Crystal record: Hf2RuZn (P4/mmm)

Hf2RuZn was modelled from Ti2RuZn (P4/mmm) by replacing Ti by Hf.

Method
The geometry is from r2SCAN (our DFT code, 500 eV cutoff) under symmetry constraints. Values from the hybrid HSE06 (our DFT code) follow a separate relaxation.

Computing times, on virtual CPUs of a shared Intel Xeon server
Method | k-points | One run
r2SCAN (our DFT code) | 13×13×7 | 81 s on 1 CPU
r2SCAN+rVV10 (VASP) | 13×13×7 | not given
HSE06 (our DFT code) | 11×11×6 | 75 s on 6 CPUs
PBEsol+DMFT (w2dynamics) | 16×16×8 | not given
One run is the wall time to compute the 4-atom cell from scratch, at fixed geometry with those k-points, plus any analysis of its bands, orbitals and charges, which differs between methods. DMFT's k-points and times are for primitive cells, which can have fewer atoms, and one run covers its bands and all the iterations of its loop.

The plasma energy is the unscreened one, from the bands' slopes on the Fermi surface, which was sampled on a fine grid of its own, and not on the k-mesh. It is not the plasmon's energy, which is shifted by transitions between bands. Among metals that have been measured, Drude fits to optical data mostly come within 10% of such values for simple and noble metals. They are up to about 40% lower for transition metals and their compounds, and lower still for strongly correlated ones. The mean over directions is a root mean square. Spin-orbit coupling can matter with Hf: in tests on metals with 5d elements, it lowered the plasma energy by 5% typically and 17% at most. The resistivity is only the part that phonons cause in a perfect, ordered crystal, by the Boltzmann equation with harmonic phonons and no thermal expansion. In tests, half of 74 compounds measured 1.1 to 2 times r2SCAN's value, or 1.2 to 2.1 times PBEsol's, in part from their defects. A quarter measured more, carbides often several times as much, and a few about a third less than was computed. Spin-orbit coupling is left out, and can matter with Hf: in tests with Ta, W, Re, Ir and Pt, leaving it out put the resistivity 4 to 36% low. The mean over directions is the inverse of the mean conductivity, and is near a polycrystal's value. HSE06 tends to make a metal's bands too wide and its moments too large, so a GGA is often nearer to measurement.

Structure
{"space_group": "P4/mmm (No. 123)", "abc_angstrom": [3.231, 3.231, 6.634], "angles": [90, 90, 90], "sites": [["Hf", "2g", 0, 0, 0.2436], ["Zn", "1d", 0.5, 0.5, 0.5], ["Ru", "1c", 0.5, 0.5, 0]]}

Properties
Property | r2SCAN | HSE06
Formation energy (eV/atom) | −0.519 | −0.569
Volume per atom (Å³) | 17.32 | 17.46
Resistivity from phonons at 300 K (mean over directions), in μΩ cm | 24.9 | n/a
Drude plasma energy (mean over directions), in eV | 3.01 | n/a

It has no band gap in r2SCAN. It has none in HSE06 either. Dynamical mean-field theory (PBEsol+DMFT in w2dynamics; U = 4.7 eV and J = 0.62 eV on Ru d) describes the paramagnet at 600 K. Such results depend on U and J. The paramagnet is a Fermi liquid. It has a mass enhancement of 1.0 and no large unscreened d moment.

Stability
At 0 K, r2SCAN finds no imaginary vibration in a supercell of 128 atoms.